Relaxed structures: TaAsP

Films of TaAsP with (100) faces were cut to different thicknesses. Each has the bulk's composition, and bare surfaces. Indices refer to the conventional cell of the ordered crystal (C2/m). The in-plane lattice was held at the bulk's, and all atoms relaxed.

TaAsP (C2/m), relaxed in r2SCAN (VASP):
{"group": "C2/m", "cell": {"a": 9.087, "b": 3.342, "c": 7.697, "beta": 118.66}, "sites": [["As", "4i", 0.1406, 0, 0.5275], ["P", "4i", 0.0952, 0.5, 0.9004], ["Ta", "4i", 0.1547, 0, 0.1889]]}

TaAsP (C2/m), relaxed in PBE (GPAW):
{"group": "C2/m", "cell": {"a": 9.149, "b": 3.342, "c": 7.729, "beta": 118.58}, "sites": [["As", "4i", 0.1413, 0, 0.5273], ["P", "4i", 0.0952, 0.5, 0.8988], ["Ta", "4i", 0.1545, 0, 0.188]]}

The (100) surface of TaAsP (C2/m), 4.0 Å film, relaxed in r2SCAN (VASP):
6
Lattice="7.6962 0 0 0 3.3432 0 0 0 15.4897" pbc="T T F"
P 0.726 1.672 6.198
As 4.473 0 6.819
Ta 7.346 0 7.655
Ta 2.525 1.672 7.835
As 5.398 1.672 8.671
P 1.449 0 9.292

The (100) surface of TaAsP (C2/m), 4.0 Å film, relaxed in PBE (GPAW):
6
Lattice="7.729 0 0 0 3.342 0 0 0 15.4897" pbc="T T F"
P 0.735 1.671 6.153
As 4.506 0 6.817
Ta 7.407 0 7.642
Ta 2.506 1.671 7.848
As 5.408 1.671 8.673
P 1.449 0 9.337

The (100) surface of TaAsP (C2/m), 8.0 Å film, relaxed in r2SCAN (VASP):
12
Lattice="7.6962 0 0 0 3.3432 0 0 0 19.5045" pbc="T T F"
P 0.95 1.672 6.262
As 3.967 0 6.521
Ta 7.376 0 7.456
As 5.325 1.672 8.07
Ta 2.632 1.672 8.255
P 0.904 0 9.473
P 3.446 0 10.031
Ta 1.718 1.672 11.25
As 6.721 1.672 11.435
Ta 4.67 0 12.049
As 0.382 0 12.983
P 3.399 1.672 13.243

The (100) surface of TaAsP (C2/m), 8.0 Å film, relaxed in PBE (GPAW):
12
Lattice="7.729 0 0 0 3.342 0 0 0 19.5045" pbc="T T F"
P 0.957 1.671 6.228
As 3.966 0 6.496
Ta 7.408 0 7.456
As 5.34 1.671 8.083
Ta 2.619 1.671 8.236
P 0.897 0 9.493
P 3.471 0 10.011
Ta 1.749 1.671 11.268
As 6.757 1.671 11.422
Ta 4.69 0 12.048
As 0.403 0 13.009
P 3.411 1.671 13.276

The (100) surface of TaAsP (C2/m), 12.0 Å film, relaxed in r2SCAN (VASP):
18
Lattice="7.6962 0 0 0 3.3432 0 0 0 23.5193" pbc="T T F"
P 1.012 1.672 6.456
As 4.297 0 6.771
Ta 7.135 0 7.16
Ta 2.933 1.672 8.479
As 5.557 1.672 8.529
P 1.029 0 9.087
P 3.38 0 10.472
As 6.431 1.672 10.903
Ta 1.423 1.672 11.024
Ta 5.101 0 12.496
As 0.093 0 12.617
P 3.145 1.672 13.048
P 5.496 1.672 14.432
As 0.968 0 14.99
Ta 3.591 0 15.04
Ta 7.086 1.672 16.359
As 2.227 1.672 16.748
P 5.513 0 17.063

The (100) surface of TaAsP (C2/m), 12.0 Å film, relaxed in PBE (GPAW):
18
Lattice="7.729 0 0 0 3.342 0 0 0 23.5193" pbc="T T F"
P 1.051 1.671 6.516
As 4.287 0 6.698
Ta 7.111 0 7.121
Ta 2.945 1.671 8.46
As 5.593 1.671 8.521
P 1.025 0 9.039
P 3.409 0 10.464
As 6.461 1.671 10.896
Ta 1.438 1.671 11.017
Ta 5.114 0 12.502
As 0.091 0 12.624
P 3.144 1.671 13.055
P 5.527 1.671 14.48
As 0.96 0 14.998
Ta 3.607 0 15.059
Ta 7.17 1.671 16.398
As 2.265 1.671 16.821
P 5.501 0 17.003

The (100) surface of TaAsP (C2/m), 16.1 Å film, relaxed in r2SCAN (VASP):
24
Lattice="7.6962 0 0 0 3.3432 0 0 0 27.5341" pbc="T T F"
P 1.003 1.672 6.522
As 4.284 0 6.771
Ta 7.088 0 7.179
Ta 2.937 1.672 8.492
As 5.565 1.672 8.581
P 1.028 0 9.078
P 3.388 0 10.496
As 6.422 1.672 10.907
Ta 1.431 1.672 11.028
Ta 5.13 0 12.533
As 0.102 0 12.625
P 3.168 1.672 13.014
P 5.531 1.672 14.52
As 0.901 0 14.909
Ta 3.57 0 15.001
Ta 7.268 1.672 16.506
As 2.277 1.672 16.627
P 5.311 0 17.038
P 7.672 0 18.456
As 3.134 1.672 18.953
Ta 5.762 1.672 19.042
Ta 1.611 0 20.355
As 4.415 0 20.763
P 0 1.672 21.012

The (100) surface of TaAsP (C2/m), 16.1 Å film, relaxed in PBE (GPAW):
24
Lattice="7.729 0 0 0 3.342 0 0 0 27.5341" pbc="T T F"
P 1.05 1.671 6.513
As 4.289 0 6.691
Ta 7.109 0 7.121
Ta 2.949 1.671 8.454
As 5.596 1.671 8.534
P 1.028 0 9.034
P 3.416 0 10.47
As 6.455 1.671 10.881
Ta 1.444 1.671 11.008
Ta 5.146 0 12.523
As 0.098 0 12.613
P 3.17 1.671 13.01
P 5.567 1.671 14.524
As 0.909 0 14.921
Ta 3.59 0 15.011
Ta 7.293 1.671 16.526
As 2.281 1.671 16.653
P 5.32 0 17.064
P 7.709 0 18.5
As 3.141 1.671 19
Ta 5.787 1.671 19.08
Ta 1.627 0 20.413
As 4.447 0 20.843
P 7.687 1.671 21.021
